Crystal record: CuAgZnGeS4 (I-4)

CuAgZnGeS4 was modelled from Cu2ZnSnS4 (I-42m) by replacing 50% of the Cu by Ag in an ordered pattern, then replacing Sn by Ge.

How was it computed?
The geometry is from r2SCAN (our DFT code, 500 eV cutoff) under symmetry constraints. Single-point runs followed with the hybrid HSE06 (VASP). Values from PBEsol (our DFT code) follow a separate relaxation.

Computing times, on virtual CPUs of a shared AMD EPYC server
Method | k-points | One run
r2SCAN (our DFT code) | 6×6×6 | 75 s on 1 CPU
r2SCAN (GPAW) | 6×6×6 | not given
PBEsol (our DFT code) | 6×6×6 | 51 s on 1 CPU
rSCAN (GPAW) | 6×6×6 | not given
HSE06 (VASP) | 3×3×3 | not given
r2SCAN0 (our DFT code) | 3×3×3 | 73 s on 1 CPU
One run is the wall time to compute the 8-atom cell from scratch, at fixed geometry with those k-points, plus any analysis of its bands, orbitals and charges, which differs between methods. Semilocal runs correct the energies, forces and stresses of HSE06 (VASP) and r2SCAN0 (our DFT code) for a coarse k-mesh, and a single run's time leaves them out.

The formation energy's elemental references include the S8 molecule. The HSE06 k-mesh is coarse, which can put its gap about 0.05 eV off.

Where are the atoms?
data_CuAgZnGeS4
_symmetry_space_group_name_H-M 'I-4'
_symmetry_Int_Tables_number 82
_cell_length_a 5.359
_cell_length_b 5.359
_cell_length_c 11.115
_cell_angle_alpha 90
_cell_angle_beta 90
_cell_angle_gamma 90
loop_
_atom_site_label
_atom_site_fract_x
_atom_site_fract_y
_atom_site_fract_z
S1 0.2233 0.2584 0.3817
Ag1 0.5 0 0.25
Cu1 0 0.5 0.25
Zn1 0 0 0
Ge1 0 0 0.5

What is known of its stability?
At 0 K, r2SCAN finds no imaginary vibration at the zone centre.

What does the calculation predict?
Property | Method and value
Band gap (eV) | r2SCAN gives 0.73, HSE06 gives 1.58, PBEsol gives 0.31
Formation energy (eV/atom) | r2SCAN gives −0.515, PBEsol gives −0.427
Volume per atom (Å³) | r2SCAN gives 19.95, PBEsol gives 19.50
Bulk modulus (GPa) | PBEsol gives 78

In r2SCAN the gap is direct; the valence edge is mainly S p and Cu d. r2SCAN0 typically makes a semiconductor's gap 0.7 eV too wide. The hybrid r2SCAN0 in our DFT code disagrees on the band gap, giving 2.62 eV. GAM in the program VASP disagrees on the bulk modulus, giving 54 GPa.